Relaxed structures: Ca3In4Ge2

One point defect at a time was put into Ca3In4Ge2: In vacancy (9-fold site); In vacancy (12-fold site); Ge interstitial. The perfect cell has 27 atoms. Its lattice was held, and the atoms relaxed.

Ca3In4Ge2 (P31m), relaxed in r2SCAN:
{"group": "P31m", "cell": {"a": 7.605, "c": 4.538}, "sites": [["Ca", "3c", 0, 0.582, 0.9997], ["Ge", "2b", "1/3", "2/3", 0.4994], ["In", "1a", 0, 0, 0.0008], ["In", "3c", 0, 0.2629, 0.5005]]}

Ca3In4Ge2 (P31m), relaxed in PBEsol:
{"group": "P31m", "cell": {"a": 7.521, "c": 4.519}, "sites": [["Ca", "3c", 0, 0.4189, 0.0004], ["Ge", "2b", "1/3", "2/3", 0.5005], ["In", "1a", 0, 0, 0.9993], ["In", "3c", 0, 0.7383, 0.4996]]}

A neutral In vacancy (9-fold site) in Ca3In4Ge2 (P31m), 27-atom cell, relaxed in r2SCAN:
{"group": "R3m", "cell": {"a": 13.172, "c": 13.613}, "sites": [["Ca", "9b", 0.0497, 0.5249, 0.0029], ["Ca", "9b", 0.0527, 0.5264, 0.3341], ["Ca", "9b", 0.0645, 0.5323, 0.6645], ["Ge", "18c", 0.0023, 0.3334, 0.8341], ["In", "3a", 0, 0, 0.3351], ["In", "3a", 0, 0, 0.6623], ["In", "9b", 0.1624, 0.0812, 0.8481], ["In", "9b", 0.1643, 0.0821, 0.1521], ["In", "9b", 0.1811, 0.0905, 0.4976]]}

A neutral In vacancy (9-fold site) in Ca3In4Ge2 (P31m), 27-atom cell, relaxed in PBEsol:
{"group": "R3m", "cell": {"a": 13.027, "c": 13.557}, "sites": [["Ca", "9b", 0.0488, 0.5244, 0.0026], ["Ca", "9b", 0.0538, 0.5269, 0.3342], ["Ca", "9b", 0.0606, 0.5303, 0.6647], ["Ge", "18c", 0.0004, 0.336, 0.5007], ["In", "3a", 0, 0, 0.3326], ["In", "3a", 0, 0, 0.6648], ["In", "9b", 0.1621, 0.081, 0.8499], ["In", "9b", 0.1638, 0.0819, 0.1502], ["In", "9b", 0.1781, 0.0891, 0.4979]]}

A neutral In vacancy (12-fold site) in Ca3In4Ge2 (P31m), 27-atom cell, relaxed in r2SCAN:
26
Lattice="7.6046 0 4.5375 -3.8023 6.5858 4.5375 -3.8023 -6.5858 4.5375" pbc="T T T"
In -1.044 -1.637 2.255
In 1.94 0.086 2.255
Ca -2.116 3.665 4.32
Ca -2.192 -3.809 4.547
Ca -3.243 0.001 4.521
Ca 4.395 -0.006 4.547
In -0.045 0.078 4.497
Ca 1.621 2.809 4.521
Ca 1.582 -2.741 4.565
In 2.817 -4.88 6.834
Ge 0.021 -4.37 6.816
Ge -3.742 -2.184 6.798
Ge 3.774 -2.203 6.816
In -0.987 -1.689 6.778
In -5.535 0 6.844
In 1.957 0.011 6.778
In -1.022 1.771 6.804
Ge 3.762 2.149 6.798
Ge -3.81 2.277 6.807
Ge -0.067 4.438 6.807
In 2.767 4.794 6.844
In 0.042 -0.074 9.117
Ca -3.167 0 9.082
Ca 1.583 2.742 9.082
Ca 1.689 -2.926 9.258
In 0.012 -0.021 13.595

A neutral In vacancy (12-fold site) in Ca3In4Ge2 (P31m), 27-atom cell, relaxed in PBEsol:
26
Lattice="7.5211 0 4.5191 -3.7606 6.5135 4.5191 -3.7606 -6.5135 4.5191" pbc="T T T"
In -0.013 0.022 0.021
In -1.032 -1.627 2.242
In 1.925 0.08 2.242
Ca -2.092 3.623 4.344
In -0.084 0.146 4.423
Ca -2.157 -3.76 4.517
Ca 1.549 -2.683 4.533
Ca -3.245 -0.015 4.518
Ca 4.335 -0.012 4.517
Ca 1.636 2.803 4.518
In -0.974 -1.646 6.723
In 1.913 0.021 6.723
In 2.795 -4.842 6.772
Ge 0.024 -4.311 6.783
Ge -3.706 -2.2 6.781
Ge 3.722 -2.176 6.783
In -5.499 -0.023 6.842
In -1.001 1.733 6.806
Ge 3.758 2.109 6.781
Ge -3.772 2.235 6.782
Ge -0.05 4.384 6.782
In 2.77 4.751 6.842
Ca -3.127 0 9.045
Ca 1.563 2.709 9.045
In 0.059 -0.103 9.077
Ca 1.685 -2.919 9.205

A neutral Ge interstitial in Ca3In4Ge2 (P31m), 27-atom cell, relaxed in r2SCAN:
28
Lattice="7.6046 0 4.5375 -3.8023 6.5858 4.5375 -3.8023 -6.5858 4.5375" pbc="T T T"
In -1.04 -1.649 2.209
In -0.954 1.738 2.167
Ca -2.304 -3.593 4.406
Ca 4.291 0.082 4.37
Ca -2.271 3.629 4.352
Ca -3.165 0.048 4.523
In 0.085 0.053 4.463
Ca 1.597 2.937 4.6
Ca 1.621 -2.857 4.654
Ge -1.791 -5.175 6.733
In -1.944 5.491 6.747
Ge 3.749 -2.063 6.792
In -1.122 -1.502 6.789
In -5.603 0.065 6.817
In 1.939 0.056 6.81
In -1.113 1.628 6.801
Ge 3.77 2.159 6.757
In 2.852 -4.794 6.912
Ge -3.863 -2.098 6.851
Ge -3.864 2.241 6.85
Ge 0.185 4.087 6.923
In 2.828 4.857 6.883
Ge 0.235 -3.948 6.967
In -7.543 -0.011 9.047
Ca 1.617 -2.582 9.19
In -0.131 0.053 9.155
Ca 1.597 2.71 9.162
Ca -3.391 0.106 9.29

A neutral Ge interstitial in Ca3In4Ge2 (P31m), 27-atom cell, relaxed in PBEsol:
28
Lattice="7.5211 0 4.5191 -3.7606 6.5135 4.5191 -3.7606 -6.5135 4.5191" pbc="T T T"
In -1.013 1.703 2.131
In -1.076 -1.593 2.162
Ca -2.235 3.584 4.326
Ca -2.256 -3.527 4.374
In 0.109 0.07 4.415
Ca 4.241 0.065 4.36
Ca -3.12 0.05 4.503
Ca 1.594 2.939 4.594
Ca 1.603 -2.853 4.66
Ge -1.858 -5.108 6.715
In -1.087 -1.495 6.738
In -5.522 0.069 6.745
Ge 3.709 2.133 6.728
In -1.931 5.387 6.74
Ge -3.81 -2.1 6.817
Ge 3.69 -2.045 6.763
In 1.888 0.054 6.796
In -1.084 1.618 6.755
Ge -3.804 2.253 6.819
In 2.837 -4.763 6.912
Ge 0.225 4.045 6.927
In 2.841 4.828 6.888
Ge 0.222 -3.943 6.953
In -7.365 0.016 9.033
Ca 1.597 -2.542 9.14
In -0.17 0.051 9.117
Ca 1.588 2.658 9.132
Ca -3.394 0.098 9.258
